Ba2CaMgPb2 (P21/c)

This crystal was modelled from BaCaPb (Pnma) by making a 2 + 2 superlattice of Ca and Mg (010) planes.

How was it computed?
The geometry is from r2SCAN (VASP, 520 eV cutoff) under symmetry constraints. Values from PBEsol (VASP) and the machine-learned potential PET-OMAD-S follow a separate relaxation.

Computing times, on virtual CPUs of a shared Intel Xeon server
Method | k-points | One run
r2SCAN (VASP) | 3×2×2 | 8.3 min on 16 CPUs
PBEsol (VASP) | 3×2×2 | 5.8 min on 16 CPUs
HSE06 (VASP) | 2×1×1 | 4.4 min on 16 CPUs
PET-OMAD-S | n/a | under 1 s on 1 CPU
One run is the wall time to compute the 24-atom cell from scratch, at fixed geometry with those k-points, plus any analysis of its bands, orbitals and charges, which differs between methods.

Spin-orbit coupling is left out of the properties listed below, though the crystal holds Pb.

What does the calculation predict?
Band gap (eV): r2SCAN gives 0.28, PBEsol gives 0.00
Formation energy (eV/atom): r2SCAN gives −0.695, PBEsol gives −0.568, PET-OMAD-S gives −0.550
Volume per atom (Å³): r2SCAN gives 36.23, PBEsol gives 34.86, PET-OMAD-S gives 35.06
Bulk modulus (GPa): PET-OMAD-S gives 25

What is known of its stability?
At 0 K, PET-OMAD-S finds no imaginary vibration in a supercell of 48 atoms.

Where are the atoms?
{"space_group": "P21/c (No. 14)", "abc_angstrom": [10.5, 9.468, 8.747], "angles": [90, 90.24, 90], "sites": [["Mg", "4e", 0.6245, 0.0598, 0.3573], ["Ca", "4e", 0.1257, 0.0785, 0.3538], ["Ba", "4e", 0.3857, 0.1863, 0.0132], ["Ba", "4e", 0.8625, 0.1884, 0.013], ["Pb", "4e", 0.6211, 0.3915, 0.214], ["Pb", "4e", 0.1315, 0.4017, 0.2231]]}